Relaxed structures: Hf3Co2Ni2Si5

In Hf3Co2Ni2Si5, every Ni atom was replaced by Ru, Pd, Ir or Pt. Each began in the structure of Hf3Co2Ni2Si5, and the atoms and the lattice relaxed within its symmetry.

Hf3Co2Ni2Si5 (Pmm2), relaxed in BEEF-vdW (VASP):
{"group": "Pmm2", "cell": {"a": 3.997, "b": 8.1, "c": 5.762}, "sites": [["Co", "1a", 0, 0, 0.0047], ["Co", "1b", 0, 0.5, 0.0177], ["Hf", "1c", 0.5, 0, 0.2724], ["Hf", "2g", 0, 0.2489, 0.7466], ["Ni", "2h", 0.5, 0.2816, 0.4805], ["Si", "1c", 0.5, 0, 0.7749], ["Si", "1d", 0.5, 0.5, 0.222], ["Si", "1d", 0.5, 0.5, 0.7757], ["Si", "2g", 0, 0.254, 0.2392]]}

Hf3Co2Ru2Si5 (Pmm2), unstable to distortion according to a learned potential, relaxed in PBEsol (VASP):
{"group": "Pmm2", "cell": {"a": 4.049, "b": 7.852, "c": 5.957}, "sites": [["Co", "1a", 0, 0, 0.0058], ["Co", "1b", 0, 0.5, 0.0223], ["Hf", "1c", 0.5, 0, 0.2575], ["Hf", "2g", 0, 0.2492, 0.7527], ["Ru", "2h", 0.5, 0.299, 0.4895], ["Si", "1c", 0.5, 0, 0.766], ["Si", "1d", 0.5, 0.5, 0.1958], ["Si", "1d", 0.5, 0.5, 0.8009], ["Si", "2g", 0, 0.2499, 0.2337]]}

Hf3Co2Ru2Si5 (Pmm2), unstable to distortion according to a learned potential, relaxed in BEEF-vdW (VASP):
{"group": "Pmm2", "cell": {"a": 4.095, "b": 7.959, "c": 6.005}, "sites": [["Co", "1a", 0, 0, 0.0057], ["Co", "1b", 0, 0.5, 0.0257], ["Hf", "1c", 0.5, 0, 0.2583], ["Hf", "2g", 0, 0.2492, 0.7527], ["Ru", "2h", 0.5, 0.3002, 0.4887], ["Si", "1c", 0.5, 0, 0.7661], ["Si", "1d", 0.5, 0.5, 0.1951], ["Si", "1d", 0.5, 0.5, 0.8017], ["Si", "2g", 0, 0.2482, 0.2323]]}

Hf3Co2Pd2Si5 (Pmm2), relaxed in PBEsol (VASP):
{"group": "Pmm2", "cell": {"a": 3.996, "b": 8.048, "c": 6.019}, "sites": [["Co", "1a", 0, 0, 0.0032], ["Co", "1b", 0, 0.5, 0.0182], ["Hf", "1c", 0.5, 0, 0.2491], ["Hf", "2g", 0, 0.25, 0.7631], ["Pd", "2h", 0.5, 0.2786, 0.4838], ["Si", "1c", 0.5, 0, 0.7724], ["Si", "1d", 0.5, 0.5, 0.2137], ["Si", "1d", 0.5, 0.5, 0.7965], ["Si", "2g", 0, 0.2548, 0.2265]]}

Hf3Co2Pd2Si5 (Pmm2), relaxed in BEEF-vdW (VASP):
{"group": "Pmm2", "cell": {"a": 4.014, "b": 8.124, "c": 6.154}, "sites": [["Co", "1a", 0, 0, 0.0063], ["Co", "1b", 0, 0.5, 0.0183], ["Hf", "1c", 0.5, 0, 0.2539], ["Hf", "2g", 0, 0.2497, 0.7648], ["Pd", "2h", 0.5, 0.284, 0.4809], ["Si", "1c", 0.5, 0, 0.7775], ["Si", "1d", 0.5, 0.5, 0.2072], ["Si", "1d", 0.5, 0.5, 0.7989], ["Si", "2g", 0, 0.2543, 0.2233]]}

Hf3Co2Ir2Si5 (Pmm2), unstable to distortion according to a learned potential, relaxed in PBEsol (VASP):
{"group": "Pmm2", "cell": {"a": 4.085, "b": 7.853, "c": 5.978}, "sites": [["Co", "1a", 0, 0, 0.0027], ["Co", "1b", 0, 0.5, 0.0148], ["Hf", "1c", 0.5, 0, 0.2551], ["Hf", "2g", 0, 0.2518, 0.7552], ["Ir", "2h", 0.5, 0.2915, 0.4906], ["Si", "1c", 0.5, 0, 0.7734], ["Si", "1d", 0.5, 0.5, 0.1984], ["Si", "1d", 0.5, 0.5, 0.7991], ["Si", "2g", 0, 0.2541, 0.2324]]}

Hf3Co2Ir2Si5 (Pmm2), unstable to distortion according to a learned potential, relaxed in BEEF-vdW (VASP):
{"group": "Pmm2", "cell": {"a": 4.125, "b": 7.947, "c": 6.035}, "sites": [["Co", "1a", 0, 0, 0.0029], ["Co", "1b", 0, 0.5, 0.0163], ["Hf", "1c", 0.5, 0, 0.2565], ["Hf", "2g", 0, 0.2519, 0.7547], ["Ir", "2h", 0.5, 0.2928, 0.4898], ["Si", "1c", 0.5, 0, 0.7747], ["Si", "1d", 0.5, 0.5, 0.1979], ["Si", "1d", 0.5, 0.5, 0.8001], ["Si", "2g", 0, 0.2532, 0.2313]]}

Hf3Co2Pt2Si5 (Pmm2), relaxed in PBEsol (VASP):
{"group": "Pmm2", "cell": {"a": 4.049, "b": 8.112, "c": 5.945}, "sites": [["Co", "1a", 0, 0, 0.9981], ["Co", "1b", 0, 0.5, 0.0224], ["Hf", "1c", 0.5, 0, 0.2387], ["Hf", "2g", 0, 0.2512, 0.7639], ["Pt", "2h", 0.5, 0.2716, 0.4852], ["Si", "1c", 0.5, 0, 0.7654], ["Si", "1d", 0.5, 0.5, 0.2237], ["Si", "1d", 0.5, 0.5, 0.7957], ["Si", "2g", 0, 0.2528, 0.2289]]}

Hf3Co2Pt2Si5 (Pmm2), relaxed in BEEF-vdW (VASP):
{"group": "Pmm2", "cell": {"a": 4.082, "b": 8.195, "c": 6.039}, "sites": [["Co", "1a", 0, 0, 0.9989], ["Co", "1b", 0, 0.5, 0.0236], ["Hf", "1c", 0.5, 0, 0.2411], ["Hf", "2g", 0, 0.2514, 0.7639], ["Pt", "2h", 0.5, 0.2738, 0.4834], ["Si", "1c", 0.5, 0, 0.7683], ["Si", "1d", 0.5, 0.5, 0.2215], ["Si", "1d", 0.5, 0.5, 0.7989], ["Si", "2g", 0, 0.2521, 0.2265]]}

Hf3Co2Ru2Si5 (Pmm2), held on the lattice of Hf3Co2Ni2Si5, relaxed in r2SCAN (VASP):
{"group": "Pmm2", "cell": {"a": 3.96, "b": 8.051, "c": 5.71}, "sites": [["Co", "1a", 0, 0, 0.0037], ["Co", "1b", 0, 0.5, 0.0255], ["Hf", "1c", 0.5, 0, 0.2645], ["Hf", "2g", 0, 0.2475, 0.755], ["Ru", "2h", 0.5, 0.2997, 0.4859], ["Si", "1c", 0.5, 0, 0.7709], ["Si", "1d", 0.5, 0.5, 0.1947], ["Si", "1d", 0.5, 0.5, 0.7955], ["Si", "2g", 0, 0.2484, 0.2317]]}

Hf3Co2Ru2Si5 (Pmm2), held on the lattice of Hf3Co2Ni2Si5, relaxed in PBEsol (VASP):
{"group": "Pmm2", "cell": {"a": 3.95, "b": 8.018, "c": 5.69}, "sites": [["Co", "1a", 0, 0, 0.0031], ["Co", "1b", 0, 0.5, 0.0239], ["Hf", "1c", 0.5, 0, 0.2643], ["Hf", "2g", 0, 0.2479, 0.7554], ["Ru", "2h", 0.5, 0.2978, 0.4864], ["Si", "1c", 0.5, 0, 0.7686], ["Si", "1d", 0.5, 0.5, 0.196], ["Si", "1d", 0.5, 0.5, 0.7942], ["Si", "2g", 0, 0.2486, 0.2331]]}

Hf3Co2Ru2Si5 (Pmm2), held on the lattice of Hf3Co2Ni2Si5, relaxed in BEEF-vdW (VASP):
{"group": "Pmm2", "cell": {"a": 3.997, "b": 8.1, "c": 5.763}, "sites": [["Co", "1a", 0, 0, 0.004], ["Co", "1b", 0, 0.5, 0.0259], ["Hf", "1c", 0.5, 0, 0.2656], ["Hf", "2g", 0, 0.2478, 0.7547], ["Ru", "2h", 0.5, 0.3, 0.4855], ["Si", "1c", 0.5, 0, 0.7697], ["Si", "1d", 0.5, 0.5, 0.1944], ["Si", "1d", 0.5, 0.5, 0.7957], ["Si", "2g", 0, 0.2476, 0.2321]]}
